Orthorhombic Pt7Cu5 from first principles

The starting structure is a calculated one from the Alexandria database (agm003209537).

How was it computed?
We optimised the atoms and lattice with plane-wave r2SCAN in our DFT code, keeping the symmetry. For comparison we relaxed it with PBEsol (our DFT code), the machine-learned potential MACE-MPA-0 and the hybrid HSE06 (our DFT code).

Computing times, on virtual CPUs of a shared AMD EPYC server
Method | k-points | One run
r2SCAN (our DFT code) | 12×4×5 | 3.3 min on 1 CPU
r2SCAN (VASP) | 12×4×5 | not given
PBEsol (our DFT code) | 12×4×5 | 1.9 min on 1 CPU
r2SCAN+rVV10 (our DFT code) | 12×4×5 | 1.9 min on 1 CPU
MS-PBEl (VASP) | 12×4×5 | not given
HSE06 (our DFT code) | 11×4×5 | 2.2 min on 8 CPUs
MACE-MPA-0 | n/a | under 1 s on 1 CPU
One run is the wall time to compute the 12-atom cell from scratch, at fixed geometry with those k-points, plus any analysis of its bands, orbitals and charges, which differs between methods.

HSE06 tends to make a metal's bands too wide and its moments too large, so a GGA is often nearer to measurement. The density of states is a broadened average over interpolated bands, and can be 20% or more from the value at the Fermi level itself.

Where are the atoms?
data_Pt7Cu5
_symmetry_space_group_name_H-M 'Pmm2'
_symmetry_Int_Tables_number 25
_cell_length_a 2.724
_cell_length_b 8.097
_cell_length_c 7.534
_cell_angle_alpha 90
_cell_angle_beta 90
_cell_angle_gamma 90
loop_
_atom_site_label
_atom_site_fract_x
_atom_site_fract_y
_atom_site_fract_z
Cu1 0.5 0.5 0.7468
Cu2 0 0.3368 0.9833
Cu3 0.5 0.1705 0.2305
Pt1 0 0 0.0008
Pt2 0 0 0.4712
Pt3 0.5 0.5 0.2173
Pt4 0 0.3351 0.4828
Pt5 0.5 0.176 0.7436

What is known of its stability?
At 0 K, PBEsol finds no imaginary vibration at the zone centre.

What does the calculation predict?
Formation energy (eV/atom): r2SCAN gives −0.136, PBEsol gives −0.108, MACE-MPA-0 gives −0.126, HSE06 gives −0.170
Bulk modulus (GPa): PBEsol gives 234, MACE-MPA-0 gives 204
Density of states within 0.4 eV of E_F (states/eV per atom): r2SCAN gives 0.71, PBEsol gives 0.77, HSE06 gives 0.48
Shear modulus (GPa): PBEsol gives 78, MACE-MPA-0 gives 70